C10H6Br6N2O2 (P-1)

This crystal was modelled from C10H6F6N2O2 (P-1) by replacing F by Br.

Structure relaxed by rVV10 in our DFT code. Also run on that structure: G0W0@r2SCAN (VASP).

Computing times, on virtual CPUs of a shared AMD EPYC server
Method | k-points | One run
rVV10 (our DFT code) | 4×4×2 | 45 s on 1 CPU
r2SCAN+D3(BJ) (VASP) | 4×4×2 | not given
DD-PBE0 (VASP) | 2×2×1 | not given
HSE06+D3(BJ) (our DFT code) | 3×3×2 | 54 s on 2 CPUs
G0W0@r2SCAN (VASP) | 2×2×1 | not given
evGW0@PBEsol (VASP) | 2×2×1 | not given
G0W0+BSE (VASP) | 4×4×2 | not given
One run is the wall time to compute the 26-atom cell from scratch, at fixed geometry with those k-points, plus any analysis of its bands, orbitals and charges, which differs between methods. One run of DD-PBE0 (VASP) leaves out the run for its permittivity. Semilocal runs correct the energies, forces and stresses of HSE06+D3(BJ) (our DFT code) for a coarse k-mesh, and a single run's time leaves them out. The time of a method with +BSE in its name includes its semilocal bands and screening, but not the run whose gap it borrows.

An atom moved by 1.1 Å as the cell relaxed, so its bonds may not be those that it was built with. The G0W0@r2SCAN k-mesh misses a band edge, which was reached by a step of 0.12 eV along the rVV10 bands. The formation energy's elemental references include the Br2 molecule and diamond-cubic C.

Property | Method and value
Band gap (eV) | rVV10 gives 2.03, G0W0@r2SCAN gives 3.98
Formation energy (eV/atom) | rVV10 gives −0.223
Volume per atom (Å³) | rVV10 gives 15.06
Bulk modulus (GPa) | rVV10 gives 12

In rVV10 the gap is indirect; the valence edge is mainly C p and N p; the conduction edge is mainly Br p and C p. The self-consistent evGW0@PBEsol in the program VASP gives a band gap of 4.03 eV. Excitons were added by the Bethe-Salpeter equation (G0W0+BSE, in VASP), on r2SCAN bands moved rigidly to the gap of G0W0@r2SCAN. The equation's k-mesh and limited bands can put its refractive index 5% off, or 10% near the absorption edge. Too narrow a borrowed gap puts the excitons too low by as much, and an index too high. In G0W0+BSE, the mean refractive index at 589 nm is 1.98.

At 0 K, rVV10 finds no imaginary vibration at the zone centre.

Triclinic, P-1 (No. 2), with a = 5.942 Å, b = 5.998 Å, c = 11.181 Å, α = 87.1°, β = 79.9°, γ = 88.2°
H 2i (0.328, 0.178, 0.6272), 2i (0.714, 0.135, 0.5033), 2i (0.012, 0.385, 0.6909)
C 2i (0.283, 0.524, 0.5720), 2i (0.404, 0.319, 0.5711), 2i (0.621, 0.293, 0.5009), 2i (0.042, 0.279, 0.3014), 2i (0.234, 0.323, 0.1889)
N 2i (0.071, 0.535, 0.6528)
O 2i (0.998, 0.084, 0.3365)
Br 2i (0.511, 0.146, 0.2101), 2i (0.112, 0.215, 0.0483), 2i (0.325, 0.638, 0.1553)